Relaxed structures: Ca2PtGe2

In Ca2PtGe2, one Ge atom in 12 (4-fold site) was replaced by Sn, Sb or Pb. All runs used one cell of 30 atoms, in which the atoms and the lattice relaxed.

Ca2PtGe2 (C2/m), relaxed in HSE06:
{"group": "C2/m", "cell": {"a": 10.705, "b": 4.389, "c": 10.517, "beta": 118.16}, "sites": [["Ca", "4i", 0.0067, 0, 0.3268], ["Ca", "4i", 0.1892, 0, 0.1106], ["Ge", "4i", 0.0139, 0.5, 0.8853], ["Ge", "4i", 0.1479, 0.5, 0.5551], ["Pt", "4i", 0.2278, 0.5, 0.3468]]}

Ca2PtGe2 (C2/m), relaxed in HISS:
{"group": "C2/m", "cell": {"a": 10.68, "b": 4.378, "c": 10.491, "beta": 118.21}, "sites": [["Ca", "4i", 0.0074, 0, 0.3269], ["Ca", "4i", 0.1894, 0, 0.1105], ["Ge", "4i", 0.0132, 0.5, 0.8856], ["Ge", "4i", 0.1475, 0.5, 0.5554], ["Pt", "4i", 0.2284, 0.5, 0.3473]]}

Sn substituting for Ge (4-fold site) in Ca2PtGe2 (C2/m), 1 in 12, relaxed in r2SCAN:
30
Lattice="5.3583 6.6045 0.0034 -5.3583 6.6045 -0.0034 -4.9604 0 9.3268" pbc="T T T"
Ge -0.742 2.196 1.047
Ca 1.463 4.415 1.028
Ca -3.898 6.604 0.979
Ca 1.463 8.794 1.028
Ge -0.742 11.013 1.047
Ge -0.732 6.604 1.071
Ca -1.542 4.387 3.046
Ca -6.913 6.604 3.044
Ca -1.542 8.822 3.046
Pt -4.667 4.301 3.175
Pt 0.735 6.604 3.212
Pt -4.667 8.908 3.175
Ge -3.785 2.179 4.149
Ge -3.785 11.03 4.149
Sn -3.767 6.604 4.165
Ge -1.146 2.188 5.188
Ge -1.089 6.604 5.189
Ge -1.146 11.021 5.188
Pt -0.325 4.39 6.111
Pt -0.325 8.819 6.111
Pt -5.716 6.604 6.162
Ca -3.406 4.34 6.32
Ca 1.943 6.604 6.28
Ca -3.406 8.869 6.32
Ge -4.245 2.196 8.266
Ca -6.432 4.405 8.3
Ge -4.237 6.604 8.262
Ca -1.08 6.604 8.279
Ca -6.432 8.804 8.3
Ge -4.245 11.013 8.266

Sn substituting for Ge (4-fold site) in Ca2PtGe2 (C2/m), 1 in 12, relaxed in PBEsol:
30
Lattice="5.3171 6.57 0.01 -5.3171 6.57 -0.01 -4.9107 0 9.236" pbc="T T T"
Ge -0.745 2.184 1.04
Ca 1.453 4.392 1.022
Ca -3.868 6.57 0.965
Ca 1.453 8.748 1.022
Ge -0.745 10.956 1.04
Ge -0.734 6.57 1.067
Ca -1.539 4.365 3.013
Ca -6.863 6.57 3.006
Ca -1.539 8.775 3.013
Pt -4.64 4.278 3.144
Pt -4.64 8.862 3.144
Pt 0.727 6.57 3.183
Ge -3.747 2.167 4.117
Sn -3.729 6.57 4.124
Ge -3.747 10.973 4.117
Ge -1.131 2.175 5.13
Ge -1.065 6.57 5.133
Ge -1.131 10.965 5.13
Pt -0.302 4.365 6.05
Pt -5.663 6.57 6.104
Pt -0.302 8.775 6.05
Ca 1.948 6.57 6.232
Ca -3.361 4.323 6.261
Ca -3.361 8.817 6.261
Ge -4.195 2.185 8.179
Ca -6.375 4.382 8.216
Ge -4.187 6.57 8.179
Ca -1.062 6.57 8.202
Ca -6.375 8.758 8.216
Ge -4.195 10.955 8.179

Sn substituting for Ge (4-fold site) in Ca2PtGe2 (C2/m), 1 in 12, relaxed in HSE06:
30
Lattice="5.3729 6.6271 0.0061 -5.3729 6.6271 -0.0061 -4.9692 0 9.3098" pbc="T T T"
Ca 1.475 4.431 1.022
Ca -3.9 6.627 0.968
Ca 1.475 8.823 1.022
Ge -0.735 2.203 1.052
Ge -0.725 6.627 1.075
Ge -0.735 11.051 1.052
Ca -1.55 4.403 3.039
Ca -6.932 6.627 3.035
Ca -1.55 8.852 3.039
Pt -4.685 4.314 3.186
Pt 0.733 6.627 3.222
Pt -4.685 8.94 3.186
Ge -3.794 2.186 4.139
Ge -3.794 11.068 4.139
Sn -3.779 6.627 4.154
Ge -1.144 2.194 5.182
Ge -1.087 6.627 5.181
Ge -1.144 11.061 5.182
Pt -0.315 4.404 6.083
Pt -5.726 6.627 6.141
Pt -0.315 8.85 6.083
Ca -3.409 4.359 6.309
Ca 1.956 6.627 6.274
Ca -3.409 8.895 6.309
Ge -4.26 2.205 8.243
Ge -4.253 6.627 8.24
Ge -4.26 11.05 8.243
Ca -6.453 4.419 8.29
Ca -1.085 6.627 8.271
Ca -6.453 8.835 8.29

Sn substituting for Ge (4-fold site) in Ca2PtGe2 (C2/m), 1 in 12, relaxed in HISS:
30
Lattice="5.3626 6.6121 0.0041 -5.3626 6.6121 -0.0041 -4.963 0 9.2843" pbc="T T T"
Ge -0.724 2.198 1.047
Ca 1.475 4.421 1.016
Ca -3.89 6.612 0.966
Ca 1.475 8.803 1.016
Ge -0.724 11.026 1.047
Ge -0.715 6.612 1.069
Ca -1.543 4.394 3.03
Ca -6.914 6.612 3.03
Ca -1.543 8.83 3.03
Pt -4.673 4.303 3.184
Pt 0.733 6.612 3.217
Pt -4.673 8.922 3.184
Ge -3.783 2.181 4.125
Sn -3.772 6.612 4.142
Ge -3.783 11.043 4.125
Ge -1.15 2.188 5.17
Ge -1.092 6.612 5.169
Ge -1.15 11.036 5.17
Pt -0.319 4.394 6.06
Pt -5.718 6.612 6.12
Pt -0.319 8.831 6.06
Ca -3.411 4.348 6.291
Ca 1.943 6.612 6.253
Ca -3.411 8.876 6.291
Ge -4.264 2.2 8.223
Ge -4.256 6.612 8.219
Ca -1.088 6.612 8.248
Ge -4.264 11.024 8.223
Ca -6.446 4.409 8.269
Ca -6.446 8.816 8.269

Sb substituting for Ge (4-fold site) in Ca2PtGe2 (C2/m), 1 in 12, relaxed in r2SCAN:
30
Lattice="5.3566 6.6171 0.0025 -5.3566 6.6171 -0.0025 -4.9603 0 9.3088" pbc="T T T"
Ge -0.745 2.199 1.045
Ca 1.459 4.421 1.026
Ca -3.903 6.617 0.989
Ca 1.459 8.814 1.026
Ge -0.745 11.035 1.045
Ge -0.729 6.617 1.075
Ca -1.532 4.393 3.037
Ca -6.9 6.617 3.048
Ca -1.532 8.841 3.037
Pt -4.672 4.306 3.178
Pt 0.748 6.617 3.204
Pt -4.672 8.928 3.178
Ge -3.773 2.182 4.143
Ge -3.773 11.052 4.143
Sb -3.723 6.617 4.152
Ge -1.173 2.202 5.176
Ge -1.027 6.617 5.167
Ge -1.173 11.032 5.176
Pt -0.336 4.399 6.088
Pt -5.733 6.617 6.14
Pt -0.336 8.835 6.088
Ca -3.426 4.366 6.303
Ca 1.965 6.617 6.278
Ca -3.426 8.868 6.303
Ge -4.246 2.203 8.251
Ca -6.439 4.415 8.284
Ge -4.254 6.617 8.254
Ca -1.08 6.617 8.264
Ca -6.439 8.819 8.284
Ge -4.246 11.031 8.251

Sb substituting for Ge (4-fold site) in Ca2PtGe2 (C2/m), 1 in 12, relaxed in PBEsol:
30
Lattice="5.3155 6.5818 0.0099 -5.3155 6.5818 -0.0099 -4.9091 0 9.217" pbc="T T T"
Ge -0.747 2.187 1.039
Ca 1.448 4.397 1.019
Ca -3.872 6.582 0.974
Ca 1.448 8.767 1.019
Ge -0.747 10.976 1.039
Ge -0.734 6.582 1.071
Ca -1.529 4.37 3.004
Ca -6.854 6.582 3.006
Ca -1.529 8.794 3.004
Pt -4.641 4.287 3.147
Pt -4.641 8.877 3.147
Pt 0.74 6.582 3.172
Ge -3.739 2.17 4.109
Sb -3.694 6.582 4.113
Ge -3.739 10.994 4.109
Ge -1.154 2.187 5.119
Ge -1.01 6.582 5.114
Ge -1.154 10.977 5.119
Pt -0.313 4.373 6.029
Pt -0.313 8.79 6.029
Pt -5.672 6.582 6.077
Ca -3.377 4.345 6.244
Ca 1.969 6.582 6.227
Ca -3.377 8.818 6.244
Ge -4.194 2.191 8.162
Ca -6.379 4.391 8.199
Ge -4.201 6.582 8.168
Ca -1.06 6.582 8.188
Ca -6.379 8.773 8.199
Ge -4.194 10.973 8.162

Sb substituting for Ge (4-fold site) in Ca2PtGe2 (C2/m), 1 in 12, relaxed in HSE06:
30
Lattice="5.3669 6.6397 0.0064 -5.3669 6.6397 -0.0064 -4.963 0 9.2902" pbc="T T T"
Ge -0.74 2.208 1.05
Ca 1.468 4.434 1.02
Ca -3.904 6.64 0.982
Ca 1.468 8.845 1.02
Ge -0.74 11.072 1.05
Ge -0.726 6.64 1.084
Ca -1.537 4.406 3.031
Ca -6.912 6.64 3.037
Ca -1.537 8.874 3.031
Pt -4.681 4.325 3.188
Pt 0.746 6.64 3.212
Pt -4.681 8.955 3.188
Ge -3.774 2.189 4.13
Sb -3.73 6.64 4.144
Ge -3.774 11.09 4.13
Ge -1.171 2.207 5.171
Ge -1.031 6.64 5.161
Ge -1.171 11.072 5.171
Pt -0.323 4.414 6.052
Pt -5.734 6.64 6.11
Pt -0.323 8.865 6.052
Ca -3.425 4.386 6.291
Ca 1.978 6.64 6.271
Ca -3.425 8.894 6.291
Ge -4.256 2.21 8.225
Ge -4.267 6.64 8.233
Ge -4.256 11.069 8.225
Ca -6.453 4.428 8.274
Ca -1.082 6.64 8.258
Ca -6.453 8.851 8.274

Sb substituting for Ge (4-fold site) in Ca2PtGe2 (C2/m), 1 in 12, relaxed in HISS:
30
Lattice="5.3556 6.6232 0.0043 -5.3556 6.6232 -0.0043 -4.9561 0 9.2683" pbc="T T T"
Ge -0.729 2.203 1.044
Ca 1.468 4.424 1.016
Ca -3.894 6.623 0.982
Ca 1.468 8.823 1.016
Ge -0.729 11.044 1.044
Ge -0.716 6.623 1.079
Ca -1.528 4.395 3.024
Ca -6.891 6.623 3.033
Ca -1.528 8.851 3.024
Pt -4.667 4.313 3.186
Pt 0.746 6.623 3.208
Pt -4.667 8.933 3.186
Ge -3.76 2.183 4.118
Sb -3.72 6.623 4.136
Ge -3.76 11.063 4.118
Ge -1.037 6.623 5.149
Ge -1.179 2.202 5.161
Ge -1.179 11.044 5.161
Pt -0.327 4.403 6.029
Pt -0.327 8.843 6.029
Pt -5.727 6.623 6.092
Ca -3.428 4.375 6.276
Ca 1.965 6.623 6.253
Ca -3.428 8.872 6.276
Ge -4.259 2.205 8.209
Ge -4.272 6.623 8.218
Ca -1.085 6.623 8.237
Ge -4.259 11.041 8.209
Ca -6.446 4.417 8.256
Ca -6.446 8.83 8.256

Pb substituting for Ge (4-fold site) in Ca2PtGe2 (C2/m), 1 in 12, relaxed in r2SCAN:
30
Lattice="5.3711 6.6231 0.0043 -5.3711 6.6231 -0.0043 -4.9706 0 9.3357" pbc="T T T"
Ge -0.752 2.195 1.042
Ca 1.462 4.435 1.026
Ca -3.915 6.623 0.963
Ca 1.462 8.811 1.026
Ge -0.752 11.051 1.042
Ge -0.738 6.623 1.075
Ca -1.544 4.394 3.045
Ca -1.544 8.852 3.045
Ca -6.924 6.623 3.054
Pt -4.704 4.256 3.162
Pt 0.748 6.623 3.209
Pt -4.704 8.99 3.162
Ge -3.784 2.174 4.157
Pb -3.737 6.623 4.16
Ge -3.784 11.072 4.157
Ge -1.147 2.19 5.199
Ge -1.012 6.623 5.2
Ge -1.147 11.056 5.199
Pt -0.324 4.395 6.118
Pt -0.324 8.851 6.118
Pt -5.76 6.623 6.196
Ca -3.42 4.347 6.33
Ca 1.962 6.623 6.3
Ca -3.42 8.899 6.33
Ge -4.258 2.205 8.274
Ca -6.451 4.415 8.312
Ge -4.258 6.623 8.267
Ca -1.084 6.623 8.282
Ca -6.451 8.831 8.312
Ge -4.258 11.042 8.274

Pb substituting for Ge (4-fold site) in Ca2PtGe2 (C2/m), 1 in 12, relaxed in PBEsol:
30
Lattice="5.3296 6.5888 0.0106 -5.3296 6.5888 -0.0106 -4.9211 0 9.2459" pbc="T T T"
Ca -3.884 6.589 0.949
Ge -0.756 2.184 1.034
Ca 1.452 4.411 1.02
Ca 1.452 8.767 1.02
Ge -0.756 10.994 1.034
Ge -0.739 6.589 1.071
Ca -1.541 4.372 3.013
Ca -6.873 6.589 3.015
Ca -1.541 8.806 3.013
Pt -4.677 4.237 3.134
Pt -4.677 8.94 3.134
Pt 0.741 6.589 3.176
Ge -3.748 2.162 4.126
Pb -3.699 6.589 4.122
Ge -3.748 11.016 4.126
Ge -1.131 2.177 5.141
Ge -0.99 6.589 5.145
Ge -1.131 11.001 5.141
Pt -0.301 4.368 6.057
Pt -5.706 6.589 6.138
Pt -0.301 8.809 6.057
Ca -3.374 4.328 6.273
Ca 1.965 6.589 6.251
Ca -3.374 8.85 6.273
Ge -4.209 2.193 8.189
Ca -6.394 4.393 8.229
Ge -4.207 6.589 8.186
Ca -1.067 6.589 8.205
Ca -6.394 8.785 8.229
Ge -4.209 10.985 8.189

Pb substituting for Ge (4-fold site) in Ca2PtGe2 (C2/m), 1 in 12, relaxed in HSE06:
30
Lattice="5.3852 6.6469 0.0054 -5.3852 6.6469 -0.0054 -4.9816 0 9.3203" pbc="T T T"
Ge -0.745 2.202 1.048
Ca 1.474 4.451 1.02
Ca -3.915 6.647 0.952
Ca 1.474 8.843 1.02
Ge -0.745 11.091 1.048
Ge -0.731 6.647 1.078
Ca -1.552 4.411 3.037
Ca -6.944 6.647 3.047
Ca -1.552 8.883 3.037
Pt -4.722 4.271 3.177
Pt 0.746 6.647 3.218
Pt -4.722 9.022 3.177
Ge -3.794 2.181 4.149
Ge -3.794 11.112 4.149
Pb -3.75 6.647 4.151
Ge -1.148 2.196 5.194
Ge -1.013 6.647 5.193
Ge -1.148 11.098 5.194
Pt -0.316 4.409 6.089
Pt -0.316 8.885 6.089
Pt -5.77 6.647 6.176
Ca -3.424 4.365 6.32
Ca 1.972 6.647 6.292
Ca -3.424 8.929 6.32
Ge -4.276 6.647 8.246
Ge -4.276 2.213 8.252
Ca -6.473 4.429 8.304
Ca -1.092 6.647 8.274
Ca -6.473 8.865 8.304
Ge -4.276 11.081 8.252

Pb substituting for Ge (4-fold site) in Ca2PtGe2 (C2/m), 1 in 12, relaxed in HISS:
30
Lattice="5.3751 6.6322 0.003 -5.3751 6.6322 -0.003 -4.9765 0 9.2947" pbc="T T T"
Ca -3.906 6.632 0.95
Ge -0.734 2.198 1.043
Ca 1.474 4.441 1.014
Ca 1.474 8.823 1.014
Ge -0.734 11.066 1.043
Ge -0.72 6.632 1.071
Ca -1.545 4.404 3.029
Ca -6.926 6.632 3.042
Ca -1.545 8.86 3.029
Pt -4.711 4.26 3.176
Pt 0.746 6.632 3.214
Pt -4.711 9.004 3.176
Ge -3.782 2.177 4.134
Pb -3.744 6.632 4.14
Ge -3.782 11.088 4.134
Ge -1.156 2.19 5.182
Ge -1.016 6.632 5.181
Ge -1.156 11.074 5.182
Pt -0.321 4.398 6.064
Pt -0.321 8.866 6.064
Pt -5.763 6.632 6.155
Ca -3.428 4.355 6.302
Ca 1.959 6.632 6.271
Ca -3.428 8.91 6.302
Ge -4.281 2.209 8.232
Ge -4.281 6.632 8.226
Ge -4.281 11.056 8.232
Ca -6.467 4.419 8.284
Ca -1.095 6.632 8.251
Ca -6.467 8.846 8.284
